Crystal record: Ta5NbS6 (P-31m)

This crystal was built from NbS (P63/mmc) by replacing 83.3% of the Nb by Ta in an ordered pattern.

Method
r2SCAN: meta-GGA DFT (our DFT code), gave the structure
HSE06: hybrid DFT (our DFT code), relaxed for itself
PBEsol: plane-wave DFT (our DFT code), relaxed for itself
PET-OMat-S: machine-learned potential, relaxed for itself

Computing times, on virtual CPUs of a shared AMD EPYC server
Method | k-points | One run
r2SCAN (our DFT code) | 6×6×5 | 43 s on 1 CPU
PBEsol (our DFT code) | 6×6×5 | 31 s on 1 CPU
rSCAN (Quantum ESPRESSO) | 6×6×5 | not given
HSE06 (our DFT code) | 6×6×5 | 64 s on 6 CPUs
PET-OMat-S | n/a | under 1 s on 1 CPU
PBEsol+DMFT (w2dynamics) | 8×8×6 | not given
One run is the wall time to compute the 12-atom cell from scratch, at fixed geometry with those k-points, plus any analysis of its bands, orbitals and charges, which differs between methods. DMFT's k-points and times are for primitive cells, which can have fewer atoms, and one run covers its bands and all the iterations of its loop.

The formation energy's elemental references include the S8 molecule. HSE06 tends to make a metal's bands too wide and its moments too large, so a GGA is often nearer to measurement. The density of states is a broadened average over interpolated bands, and can be 20% or more from the value at the Fermi level itself.

Properties
Formation energy (eV/atom): r2SCAN gives −0.864, HSE06 gives −0.862, PBEsol gives −0.924, PET-OMat-S gives −0.736
Volume per atom (Å³): r2SCAN gives 15.34, HSE06 gives 15.12, PBEsol gives 14.98, PET-OMat-S gives 15.41
Bulk modulus (GPa): HSE06 gives 216, PBEsol gives 215, PET-OMat-S gives 192
Density of states within 0.4 eV of E_F (states/eV per atom): r2SCAN gives 0.55, HSE06 gives 0.47, PBEsol gives 0.56

It has no band gap in r2SCAN, and the states at the Fermi level are mainly Ta d. It has none in HSE06 either. Dynamical mean-field theory (PBEsol+DMFT in w2dynamics; U = 3 eV and J = 0.48 eV on Nb d; a static U of 3 eV on S p) describes the paramagnet at 600 K. Such results depend on U and J, and some true Mott insulators stay metals. The paramagnet is a Fermi liquid. It has a mass enhancement of 1.0 and no large unscreened d moment.

Stability
At 0 K, r2SCAN finds no imaginary vibration at the zone centre.

Structure
The crystal is trigonal (P-31m). Its primitive cell in POSCAR format:
Ta5NbS6
1.0
-4.8841 2.8198 0
-4.8841 -2.8198 0
0 0 6.6815
S Ta Nb
6 5 1
Direct
0.3347 0.6653 0.2493
0.6653 0 0.2493
0 0.3347 0.2493
0 0.6653 0.7507
0.3347 0 0.7507
0.6653 0.3347 0.7507
0 0 0
0.3333 0.3333 0
0.6667 0.6667 0
0.3333 0.3333 0.5
0.6667 0.6667 0.5
0 0 0.5